Relaxed structures: BPO4

A uniaxial stress strained BPO4 along [100]. Positive strain is tensile. The atoms and the rest of the lattice relaxed, so that the only stress is the imposed one.

BPO4 (I222), -1.5% uniaxial strain along [100], relaxed in PBE+D3(BJ) (VASP):
{"group": "I222", "cell": {"a": 4.163, "b": 4.482, "c": 7.441}, "sites": [["B", "2b", 0, 0.5, 0.5], ["O", "8k", 0.239, 0.3209, 0.3944], ["P", "2a", 0, 0, 0]]}

BPO4 (I222), +1.5% uniaxial strain along [100], relaxed in PBE+D3(BJ) (VASP):
{"group": "I222", "cell": {"a": 4.29, "b": 4.688, "c": 7.073}, "sites": [["B", "2b", 0, 0.5, 0.5], ["O", "8k", 0.24, 0.3293, 0.3907], ["P", "2a", 0, 0, 0]]}

BPO4 (I222), +3% uniaxial strain along [100], relaxed in PBE+D3(BJ) (VASP):
{"group": "I222", "cell": {"a": 4.353, "b": 5.807, "c": 5.834}, "sites": [["B", "2b", 0, 0.5, 0.5], ["O", "8k", 0.2403, 0.3651, 0.3659], ["P", "2a", 0, 0, 0]]}

BPO4 (I222), +3% uniaxial strain along [100], other dimensions held, relaxed in PBE+D3(BJ) (VASP):
{"group": "I222", "cell": {"a": 4.353, "b": 4.536, "c": 7.319}, "sites": [["B", "2b", 0, 0.5, 0.5], ["O", "8k", 0.2407, 0.3246, 0.3944], ["P", "2a", 0, 0, 0]]}
